Relaxed structures: CaAg3Ga2

One point defect at a time was put into CaAg3Ga2: Ga vacancy; Ga-on-Ag antisite; N interstitial. The perfect cell has 36 atoms. Its lattice was held, and the atoms relaxed.

CaAg3Ga2 (P6/mmm), relaxed in r2SCAN:
{"group": "P6/mmm", "cell": {"a": 5.646, "c": 4.311}, "sites": [["Ag", "3g", 0, 0.5, 0.5], ["Ca", "1a", 0, 0, 0], ["Ga", "2c", "1/3", "2/3", 0]]}

A neutral Ga vacancy in CaAg3Ga2 (P6/mmm), 36-atom cell, relaxed in r2SCAN:
{"group": "R32", "cell": {"a": 9.779, "c": 25.864}, "sites": [["Ag", "18f", 0.0002, 0.1662, 0.916], ["Ag", "18f", 0.0008, 0.166, 0.5802], ["Ag", "18f", 0.0016, 0.1674, 0.7478], ["Ca", "9d", 0, 0.6652, 0], ["Ca", "9e", 0, 0.6826, 0.5], ["Ga", "3a", 0, 0, 0], ["Ga", "6c", 0, 0, 0.1684], ["Ga", "6c", 0, 0, 0.3369], ["Ga", "9d", 0, 0.3298, 0], ["Ga", "9e", 0, 0.3396, 0.5]]}

A neutral Ga vacancy in CaAg3Ga2 (P6/mmm), 36-atom cell, relaxed in PBEsol:
{"group": "R32", "cell": {"a": 9.7, "c": 25.61}, "sites": [["Ag", "18f", 0, 0.1662, 0.9162], ["Ag", "18f", 0.0006, 0.1657, 0.5799], ["Ag", "18f", 0.0011, 0.1671, 0.7479], ["Ca", "9d", 0, 0.6657, 0], ["Ca", "9e", 0, 0.683, 0.5], ["Ga", "3a", 0, 0, 0], ["Ga", "6c", 0, 0, 0.1682], ["Ga", "6c", 0, 0, 0.3368], ["Ga", "9d", 0, 0.3313, 0], ["Ga", "9e", 0, 0.3405, 0.5]]}

A neutral Ga-on-Ag antisite in CaAg3Ga2 (P6/mmm), 36-atom cell, relaxed in r2SCAN:
{"group": "C2/m", "cell": {"a": 16.938, "b": 9.779, "c": 10.306, "beta": 123.22}, "sites": [["Ag", "2c", 0, 0, 0.5], ["Ag", "4e", 0.25, 0.25, 0], ["Ag", "4f", 0.25, 0.25, 0.5], ["Ag", "4i", 0.1648, 0, 0.0004], ["Ag", "4i", 0.1651, 0.5, 0.497], ["Ag", "8j", 0.084, 0.2489, 0.5028], ["Ag", "8j", 0.0842, 0.2576, 0.0009], ["Ca", "4i", 0.0831, 0, 0.2483], ["Ca", "4i", 0.0834, 0.5, 0.7522], ["Ca", "4i", 0.2481, 0.5, 0.2475], ["Ga", "2b", 0, 0.5, 0], ["Ga", "8j", 0.0831, 0.1658, 0.7515], ["Ga", "8j", 0.0833, 0.3311, 0.2524], ["Ga", "8j", 0.2499, 0.3346, 0.7503]]}

A neutral Ga-on-Ag antisite in CaAg3Ga2 (P6/mmm), 36-atom cell, relaxed in PBEsol:
{"group": "C2/m", "cell": {"a": 16.801, "b": 9.7, "c": 10.21, "beta": 123.27}, "sites": [["Ag", "2b", 0, 0.5, 0], ["Ag", "4e", 0.25, 0.25, 0], ["Ag", "4f", 0.25, 0.25, 0.5], ["Ag", "4i", 0.1645, 0.5, 0.5003], ["Ag", "4i", 0.1651, 0, 0.9973], ["Ag", "8j", 0.0841, 0.2419, 0.5009], ["Ag", "8j", 0.0842, 0.2512, 0.0034], ["Ca", "4i", 0.0832, 0.5, 0.7485], ["Ca", "4i", 0.0833, 0, 0.2509], ["Ca", "4i", 0.2488, 0, 0.7486], ["Ga", "2c", 0, 0, 0.5], ["Ga", "8j", 0.0829, 0.3339, 0.2515], ["Ga", "8j", 0.0835, 0.1694, 0.7531], ["Ga", "8j", 0.2497, 0.3344, 0.7494]]}

A neutral N interstitial in CaAg3Ga2 (P6/mmm), 36-atom cell, relaxed in r2SCAN:
{"group": "C2/m", "cell": {"a": 16.938, "b": 9.779, "c": 10.306, "beta": 123.22}, "sites": [["Ag", "4i", 0.0883, 0, 0.2534], ["Ag", "4i", 0.0907, 0.5, 0.7734], ["Ag", "4i", 0.245, 0.5, 0.2473], ["Ag", "8j", 0.0011, 0.2429, 0.7527], ["Ag", "8j", 0.1666, 0.2497, 0.251], ["Ag", "8j", 0.1674, 0.2438, 0.7535], ["Ca", "2b", 0, 0.5, 0], ["Ca", "2c", 0, 0, 0.5], ["Ca", "4i", 0.1483, 0.5, 0.5], ["Ca", "4i", 0.168, 0, 0.999], ["Ga", "4g", 0, 0.1612, 0], ["Ga", "4h", 0, 0.3037, 0.5], ["Ga", "8j", 0.1651, 0.3271, 0.0016], ["Ga", "8j", 0.1703, 0.1642, 0.5014], ["N", "2d", 0, 0.5, 0.5]]}

A neutral N interstitial in CaAg3Ga2 (P6/mmm), 36-atom cell, relaxed in PBEsol:
{"group": "C2/m", "cell": {"a": 16.801, "b": 9.7, "c": 10.21, "beta": 123.27}, "sites": [["Ag", "4i", 0.0881, 0.5, 0.2526], ["Ag", "4i", 0.0898, 0, 0.7708], ["Ag", "4i", 0.2452, 0, 0.2475], ["Ag", "8j", 0.001, 0.2569, 0.7527], ["Ag", "8j", 0.1666, 0.2502, 0.2509], ["Ag", "8j", 0.1676, 0.2559, 0.7541], ["Ca", "2a", 0, 0, 0], ["Ca", "2d", 0, 0.5, 0.5], ["Ca", "4i", 0.1487, 0, 0.5002], ["Ca", "4i", 0.1679, 0.5, 0.9991], ["Ga", "4g", 0, 0.3379, 0], ["Ga", "4h", 0, 0.198, 0.5], ["Ga", "8j", 0.165, 0.1717, 0.0014], ["Ga", "8j", 0.1702, 0.3363, 0.5014], ["N", "2c", 0, 0, 0.5]]}
